Computed properties of Hf2ZrSnO8 (Amm2)

This crystal was derived from Hf2ZrTiO8 (Amm2; itself made from HfO2 by substitution) by replacing Ti by Mo, then replacing Mo by Sn.

We optimised the atoms and lattice with plane-wave PBE in VASP, keeping the symmetry. We then ran the hybrid HSE06@PBE (GPAW) on the result. For comparison we relaxed it with the machine-learned potential SevenNet-0.

Computing times, on virtual CPUs of a shared server
Method | k-points | One run
PBE (VASP) | 7×4×4 | not given
TPSS (VASP) | 7×4×4 | not given
HSE06@PBE (GPAW) | 4×2×2 | 3.4 min on 2 CPUs
SevenNet-0 | n/a | under 1 s on 1 CPU
One run is the wall time to compute the 12-atom cell from scratch, at fixed geometry with those k-points, plus any analysis of its bands, orbitals and charges, which differs between methods.

A machine-learned potential finds that this structure, once disturbed, distorts and gains at least 6 meV per atom.

The crystal is orthorhombic (Amm2). Its primitive cell in POSCAR format:
Hf2ZrSnO8
1.0
3.5814 0 0
0 -3.6247 -5.324
0 3.6247 -5.324
O Sn Zr Hf
8 1 1 2
Direct
0.5 0.1563 0.6538
0 0.3415 0.3415
0 0.5955 0.5955
0.5 0.4043 0.9107
0.5 0.6538 0.1563
0 0.8433 0.8433
0 0.0953 0.0953
0.5 0.9107 0.4043
0.5 0.4965 0.4965
0.5 0.0016 0.0016
0 0.5003 0.0009
0 0.0009 0.5003

Hf has 8 O at 2.05 to 2.45 Å; Zr has 8 O at 2.05 to 2.46 Å; Sn has 8 O at 2.05 to 2.51 Å.

At 0 K, PBE finds a vibration that is very soft or unstable.

Property | Method and value
Band gap (eV) | PBE gives 2.96, HSE06@PBE gives 4.54
Formation energy (eV/atom) | PBE gives −2.981
Volume per atom (Å³) | PBE gives 11.52, SevenNet-0 gives 11.60
Harmonic-mean electron mass (m_e) | PBE gives 0.634
Highest TO phonon at Γ (cm⁻¹) | PBE gives 681, SevenNet-0 gives 678

In PBE the gap is indirect; the valence edge is mainly O p; the conduction edge is mainly Sn s and O p.